Relaxed structures: HfPtSe4

Biaxial strain was applied to HfPtSe4 in the (100) plane. Positive strain is tensile. Indices refer to the conventional cell of the ordered crystal (P2/m). On the hexagonal axes of the simpler crystal in which Hf and Pt aren't told apart, (100) is of the type {0001}. The atoms and the rest of the lattice relaxed, so that the only stress is the imposed one.

HfPtSe4 (P2/m), -1.6% biaxial strain in the (100) plane, relaxed in PBE+D3(BJ) (GPAW):
{"group": "P2/m", "cell": {"a": 5.965, "b": 3.683, "c": 6.011, "beta": 92.34}, "sites": [["Hf", "1f", 0, 0.5, 0.5], ["Pt", "1a", 0, 0, 0], ["Se", "2m", 0.2742, 0, 0.6784], ["Se", "2n", 0.2565, 0.5, 0.1516]]}

HfPtSe4 (P2/m), -0.8% biaxial strain in the (100) plane, relaxed in PBE+D3(BJ) (GPAW):
{"group": "P2/m", "cell": {"a": 5.923, "b": 3.713, "c": 6.061, "beta": 92.25}, "sites": [["Hf", "1f", 0, 0.5, 0.5], ["Pt", "1a", 0, 0, 0], ["Se", "2m", 0.2734, 0, 0.6787], ["Se", "2n", 0.2553, 0.5, 0.1511]]}

HfPtSe4 (P2/m), +0.8% biaxial strain in the (100) plane, relaxed in PBE+D3(BJ) (GPAW):
{"group": "P2/m", "cell": {"a": 5.836, "b": 3.772, "c": 6.159, "beta": 92.17}, "sites": [["Hf", "1f", 0, 0.5, 0.5], ["Pt", "1a", 0, 0, 0], ["Se", "2m", 0.2724, 0, 0.6793], ["Se", "2n", 0.2533, 0.5, 0.1505]]}

HfPtSe4 (P2/m), +1.6% biaxial strain in the (100) plane, relaxed in PBE+D3(BJ) (GPAW):
{"group": "P2/m", "cell": {"a": 5.789, "b": 3.802, "c": 6.207, "beta": 92.14}, "sites": [["Hf", "1f", 0, 0.5, 0.5], ["Pt", "1a", 0, 0, 0], ["Se", "2m", 0.2721, 0, 0.6795], ["Se", "2n", 0.2524, 0.5, 0.1503]]}

HfPtSe4 (P2/m), +1.6% biaxial strain in the (100) plane, other dimensions held, relaxed in PBE+D3(BJ) (GPAW):
{"group": "P2/m", "cell": {"a": 5.881, "b": 3.802, "c": 6.208, "beta": 92.24}, "sites": [["Hf", "1f", 0, 0.5, 0.5], ["Pt", "1a", 0, 0, 0], ["Se", "2m", 0.2682, 0, 0.6802], ["Se", "2n", 0.2493, 0.5, 0.1504]]}
